Relaxed structures: IrGe4

Biaxial strain was applied to IrGe4 in the (0001) plane. Positive strain is tensile. The atoms and the rest of the lattice relaxed, so that the only stress is the imposed one.

IrGe4 (P3121), relaxed in r2SCAN (our DFT code):
{"group": "P3_121", "cell": {"a": 6.235, "c": 7.802}, "sites": [["Ge", "3b", 0, 0.0741, "1/6"], ["Ge", "3b", 0, 0.6158, "1/6"], ["Ge", "6c", 0.2194, 0.4811, 0.9503], ["Ir", "3a", 0, 0.3173, "2/3"]]}

IrGe4 (P3121), relaxed in PBEsol (GPAW):
{"group": "P3_121", "cell": {"a": 6.2, "c": 7.787}, "sites": [["Ge", "3b", 0, 0.0828, "1/6"], ["Ge", "3b", 0, 0.619, "1/6"], ["Ge", "6c", 0.221, 0.4853, 0.9479], ["Ir", "3a", 0, 0.3153, "2/3"]]}

IrGe4 (P3121), relaxed in HSE06 (our DFT code):
{"group": "P3_121", "cell": {"a": 6.22, "c": 7.776}, "sites": [["Ge", "3b", 0, 0.0748, "1/6"], ["Ge", "3b", 0, 0.6172, "1/6"], ["Ge", "6c", 0.2201, 0.4844, 0.9483], ["Ir", "3a", 0, 0.3183, "2/3"]]}

IrGe4 (P3121), relaxed in HISS (our DFT code):
{"group": "P3_121", "cell": {"a": 6.193, "c": 7.728}, "sites": [["Ge", "3b", 0, 0.0706, "1/6"], ["Ge", "3b", 0, 0.6157, "1/6"], ["Ge", "6c", 0.219, 0.483, 0.9494], ["Ir", "3a", 0, 0.3199, "2/3"]]}

IrGe4 (P3121), -1.5% biaxial strain in the (0001) plane, relaxed in r2SCAN (our DFT code):
{"group": "P3_121", "cell": {"a": 6.142, "c": 7.875}, "sites": [["Ge", "3b", 0, 0.078, "1/6"], ["Ge", "3b", 0, 0.6145, "1/6"], ["Ge", "6c", 0.2175, 0.4805, 0.9494], ["Ir", "3a", 0, 0.3163, "2/3"]]}

IrGe4 (P3121), -1.5% biaxial strain in the (0001) plane, relaxed in PBEsol (GPAW):
{"group": "P3_121", "cell": {"a": 6.107, "c": 7.87}, "sites": [["Ge", "3b", 0, 0.0868, "1/6"], ["Ge", "3b", 0, 0.6175, "1/6"], ["Ge", "6c", 0.2188, 0.4848, 0.9467], ["Ir", "3a", 0, 0.3144, "2/3"]]}

IrGe4 (P3121), -1.5% biaxial strain in the (0001) plane, relaxed in HSE06 (our DFT code):
{"group": "P3_121", "cell": {"a": 6.127, "c": 7.85}, "sites": [["Ge", "3b", 0, 0.0789, "1/6"], ["Ge", "3b", 0, 0.616, "1/6"], ["Ge", "6c", 0.2181, 0.4835, 0.9476], ["Ir", "3a", 0, 0.3171, "2/3"]]}

IrGe4 (P3121), -1.5% biaxial strain in the (0001) plane, relaxed in HISS (our DFT code):
{"group": "P3_121", "cell": {"a": 6.1, "c": 7.796}, "sites": [["Ge", "3b", 0, 0.0745, "1/6"], ["Ge", "3b", 0, 0.6146, "1/6"], ["Ge", "6c", 0.217, 0.4821, 0.9487], ["Ir", "3a", 0, 0.3187, "2/3"]]}

IrGe4 (P3121), -3% biaxial strain in the (0001) plane, relaxed in r2SCAN (our DFT code):
{"group": "P3_121", "cell": {"a": 6.048, "c": 7.951}, "sites": [["Ge", "3b", 0, 0.0824, "1/6"], ["Ge", "3b", 0, 0.6132, "1/6"], ["Ge", "6c", 0.2155, 0.4803, 0.9483], ["Ir", "3a", 0, 0.3152, "2/3"]]}

IrGe4 (P3121), -3% biaxial strain in the (0001) plane, relaxed in PBEsol (GPAW):
{"group": "P3_121", "cell": {"a": 6.014, "c": 7.954}, "sites": [["Ge", "3b", 0, 0.0913, "1/6"], ["Ge", "3b", 0, 0.616, "1/6"], ["Ge", "6c", 0.2165, 0.4849, 0.9453], ["Ir", "3a", 0, 0.3133, "2/3"]]}

IrGe4 (P3121), -3% biaxial strain in the (0001) plane, relaxed in HSE06 (our DFT code):
{"group": "P3_121", "cell": {"a": 6.034, "c": 7.927}, "sites": [["Ge", "3b", 0, 0.0837, "1/6"], ["Ge", "3b", 0, 0.615, "1/6"], ["Ge", "6c", 0.2159, 0.483, 0.9466], ["Ir", "3a", 0, 0.3158, "2/3"]]}

IrGe4 (P3121), -3% biaxial strain in the (0001) plane, relaxed in HISS (our DFT code):
{"group": "P3_121", "cell": {"a": 6.007, "c": 7.87}, "sites": [["Ge", "3b", 0, 0.0793, "1/6"], ["Ge", "3b", 0, 0.6137, "1/6"], ["Ge", "6c", 0.2149, 0.4814, 0.9479], ["Ir", "3a", 0, 0.3172, "2/3"]]}

IrGe4 (P3121), -4.5% biaxial strain in the (0001) plane, relaxed in r2SCAN (our DFT code):
{"group": "P3_121", "cell": {"a": 5.954, "c": 8.032}, "sites": [["Ge", "3b", 0, 0.0871, "1/6"], ["Ge", "3b", 0, 0.6118, "1/6"], ["Ge", "6c", 0.2134, 0.4805, 0.9469], ["Ir", "3a", 0, 0.3141, "2/3"]]}

IrGe4 (P3121), -4.5% biaxial strain in the (0001) plane, relaxed in PBEsol (GPAW):
{"group": "P3_121", "cell": {"a": 5.921, "c": 8.044}, "sites": [["Ge", "3b", 0, 0.0963, "1/6"], ["Ge", "3b", 0, 0.6144, "1/6"], ["Ge", "6c", 0.2141, 0.4854, 0.9437], ["Ir", "3a", 0, 0.3123, "2/3"]]}

IrGe4 (P3121), -4.5% biaxial strain in the (0001) plane, relaxed in HSE06 (our DFT code):
{"group": "P3_121", "cell": {"a": 5.94, "c": 8.006}, "sites": [["Ge", "3b", 0, 0.0885, "1/6"], ["Ge", "3b", 0, 0.6137, "1/6"], ["Ge", "6c", 0.2136, 0.4831, 0.9454], ["Ir", "3a", 0, 0.3147, "2/3"]]}

IrGe4 (P3121), -4.5% biaxial strain in the (0001) plane, relaxed in HISS (our DFT code):
{"group": "P3_121", "cell": {"a": 5.914, "c": 7.946}, "sites": [["Ge", "3b", 0, 0.0844, "1/6"], ["Ge", "3b", 0, 0.6126, "1/6"], ["Ge", "6c", 0.2126, 0.4812, 0.9467], ["Ir", "3a", 0, 0.3159, "2/3"]]}

IrGe4 (P3121), -4.5% biaxial strain in the (0001) plane, other dimensions held, relaxed in r2SCAN (our DFT code):
{"group": "P3_121", "cell": {"a": 5.954, "c": 7.801}, "sites": [["Ge", "3b", 0, 0.0876, "1/6"], ["Ge", "3b", 0, 0.6133, "1/6"], ["Ge", "6c", 0.2148, 0.4814, 0.9486], ["Ir", "3a", 0, 0.3141, "2/3"]]}

IrGe4 (P3121), -4.5% biaxial strain in the (0001) plane, other dimensions held, relaxed in PBEsol (GPAW):
{"group": "P3_121", "cell": {"a": 5.921, "c": 7.787}, "sites": [["Ge", "3b", 0, 0.0963, "1/6"], ["Ge", "3b", 0, 0.6158, "1/6"], ["Ge", "6c", 0.2162, 0.4863, 0.9457], ["Ir", "3a", 0, 0.3122, "2/3"]]}

IrGe4 (P3121), -4.5% biaxial strain in the (0001) plane, other dimensions held, relaxed in HSE06 (our DFT code):
{"group": "P3_121", "cell": {"a": 5.94, "c": 7.775}, "sites": [["Ge", "3b", 0, 0.0889, "1/6"], ["Ge", "3b", 0, 0.6151, "1/6"], ["Ge", "6c", 0.2154, 0.484, 0.9471], ["Ir", "3a", 0, 0.3145, "2/3"]]}

IrGe4 (P3121), -4.5% biaxial strain in the (0001) plane, other dimensions held, relaxed in HISS (our DFT code):
{"group": "P3_121", "cell": {"a": 5.914, "c": 7.73}, "sites": [["Ge", "3b", 0, 0.085, "1/6"], ["Ge", "3b", 0, 0.6139, "1/6"], ["Ge", "6c", 0.2143, 0.4822, 0.9483], ["Ir", "3a", 0, 0.3157, "2/3"]]}
